Relaxed structures: Sn

Biaxial strain was applied to pure Sn in the (100) plane. Positive strain is tensile. The atoms and the rest of the lattice relaxed, so that the only stress is the imposed one.

Sn (I41/amd), relaxed in OFR2 (VASP):
{"group": "I4_1/amd", "origin": 2, "cell": {"a": 5.821, "c": 3.174}, "sites": [["Sn", "4a", 0, 0.25, 0.875]]}

Sn (I41/amd), -0.8% biaxial strain in the (100) plane, relaxed in r2SCAN (our DFT code):
{"group": "Imma", "cell": {"a": 5.82, "b": 5.912, "c": 3.179}, "sites": [["Sn", "4e", 0, 0.25, 0.1109]]}

Sn (I41/amd), -0.8% biaxial strain in the (100) plane, relaxed in PBEsol (our DFT code):
{"group": "Imma", "cell": {"a": 5.778, "b": 5.877, "c": 3.141}, "sites": [["Sn", "4e", 0, 0.25, 0.1063]]}

Sn (I41/amd), -0.8% biaxial strain in the (100) plane, relaxed in LAK (VASP):
{"group": "Imma", "cell": {"a": 5.975, "b": 6.054, "c": 3.284}, "sites": [["Sn", "4e", 0, 0.25, 0.1176]]}

Sn (I41/amd), -0.8% biaxial strain in the (100) plane, relaxed in OFR2 (VASP):
{"group": "Imma", "cell": {"a": 5.775, "b": 5.867, "c": 3.148}, "sites": [["Sn", "4e", 0, 0.25, 0.1106]]}

Sn (I41/amd), -0.8% biaxial strain in the (100) plane, relaxed in HSE06 (our DFT code):
{"group": "Imma", "cell": {"a": 5.824, "b": 5.909, "c": 3.147}, "sites": [["Sn", "4e", 0, 0.25, 0.1114]]}

Sn (I41/amd), -0.8% biaxial strain in the (100) plane, relaxed in LDA (CP2K):
{"group": "Imma", "cell": {"a": 5.702, "b": 5.791, "c": 3.127}, "sites": [["Sn", "4e", 0, 0.25, 0.1106]]}

Sn (I41/amd), +0.8% biaxial strain in the (100) plane, relaxed in r2SCAN (our DFT code):
{"group": "Imma", "cell": {"a": 5.818, "b": 5.913, "c": 3.231}, "sites": [["Sn", "4e", 0, 0.25, 0.1114]]}

Sn (I41/amd), +0.8% biaxial strain in the (100) plane, relaxed in PBEsol (our DFT code):
{"group": "Imma", "cell": {"a": 5.756, "b": 5.872, "c": 3.192}, "sites": [["Sn", "4e", 0, 0.25, 0.1037]]}

Sn (I41/amd), +0.8% biaxial strain in the (100) plane, relaxed in LAK (VASP):
{"group": "Imma", "cell": {"a": 5.995, "b": 6.071, "c": 3.337}, "sites": [["Sn", "4e", 0, 0.25, 0.1179]]}

Sn (I41/amd), +0.8% biaxial strain in the (100) plane, relaxed in OFR2 (VASP):
{"group": "Imma", "cell": {"a": 5.776, "b": 5.868, "c": 3.199}, "sites": [["Sn", "4e", 0, 0.25, 0.1121]]}

Sn (I41/amd), +0.8% biaxial strain in the (100) plane, relaxed in HSE06 (our DFT code):
{"group": "Imma", "cell": {"a": 5.81, "b": 5.918, "c": 3.198}, "sites": [["Sn", "4e", 0, 0.25, 0.1057]]}

Sn (I41/amd), +0.8% biaxial strain in the (100) plane, relaxed in LDA (CP2K):
{"group": "Imma", "cell": {"a": 5.698, "b": 5.794, "c": 3.178}, "sites": [["Sn", "4e", 0, 0.25, 0.1103]]}

Sn (I41/amd), +1.6% biaxial strain in the (100) plane, relaxed in r2SCAN (our DFT code):
{"group": "Imma", "cell": {"a": 5.754, "b": 5.96, "c": 3.256}, "sites": [["Sn", "4e", 0, 0.25, 0.0953]]}

Sn (I41/amd), +1.6% biaxial strain in the (100) plane, relaxed in PBEsol (our DFT code):
{"group": "Imma", "cell": {"a": 5.671, "b": 5.918, "c": 3.217}, "sites": [["Sn", "4e", 0, 0.25, 0.0796]]}

Sn (I41/amd), +1.6% biaxial strain in the (100) plane, relaxed in optB88-vdW (VASP):
{"group": "Imma", "cell": {"a": 5.781, "b": 6.038, "c": 3.283}, "sites": [["Sn", "4e", 0, 0.25, 0.0809]]}

Sn (I41/amd), +1.6% biaxial strain in the (100) plane, relaxed in LAK (VASP):
{"group": "Imma", "cell": {"a": 5.957, "b": 6.12, "c": 3.363}, "sites": [["Sn", "4e", 0, 0.25, 0.1099]]}

Sn (I41/amd), +1.6% biaxial strain in the (100) plane, relaxed in OFR2 (VASP):
{"group": "Imma", "cell": {"a": 5.717, "b": 5.915, "c": 3.224}, "sites": [["Sn", "4e", 0, 0.25, 0.0965]]}

Sn (I41/amd), +1.6% biaxial strain in the (100) plane, relaxed in HSE06 (our DFT code):
{"group": "Imma", "cell": {"a": 5.738, "b": 5.965, "c": 3.223}, "sites": [["Sn", "4e", 0, 0.25, 0.0868]]}

Sn (I41/amd), +1.6% biaxial strain in the (100) plane, relaxed in LDA (CP2K):
{"group": "Imma", "cell": {"a": 5.64, "b": 5.84, "c": 3.203}, "sites": [["Sn", "4e", 0, 0.25, 0.0942]]}

Sn (I41/amd), +1.6% biaxial strain in the (100) plane, other dimensions held, relaxed in r2SCAN (our DFT code):
{"group": "Imma", "cell": {"a": 5.866, "b": 5.96, "c": 3.256}, "sites": [["Sn", "4e", 0, 0.25, 0.1128]]}

Sn (I41/amd), +1.6% biaxial strain in the (100) plane, other dimensions held, relaxed in PBEsol (our DFT code):
{"group": "Imma", "cell": {"a": 5.825, "b": 5.918, "c": 3.217}, "sites": [["Sn", "4e", 0, 0.25, 0.1087]]}

Sn (I41/amd), +1.6% biaxial strain in the (100) plane, other dimensions held, relaxed in LAK (VASP):
{"group": "Imma", "cell": {"a": 6.023, "b": 6.12, "c": 3.363}, "sites": [["Sn", "4e", 0, 0.25, 0.1166]]}

Sn (I41/amd), +1.6% biaxial strain in the (100) plane, other dimensions held, relaxed in OFR2 (VASP):
{"group": "Imma", "cell": {"a": 5.821, "b": 5.915, "c": 3.224}, "sites": [["Sn", "4e", 0, 0.25, 0.1125]]}

Sn (I41/amd), +1.6% biaxial strain in the (100) plane, other dimensions held, relaxed in HSE06 (our DFT code):
{"group": "Imma", "cell": {"a": 5.871, "b": 5.965, "c": 3.223}, "sites": [["Sn", "4e", 0, 0.25, 0.1098]]}

Sn (I41/amd), +1.6% biaxial strain in the (100) plane, other dimensions held, relaxed in LDA (CP2K):
{"group": "Imma", "cell": {"a": 5.748, "b": 5.84, "c": 3.203}, "sites": [["Sn", "4e", 0, 0.25, 0.1117]]}
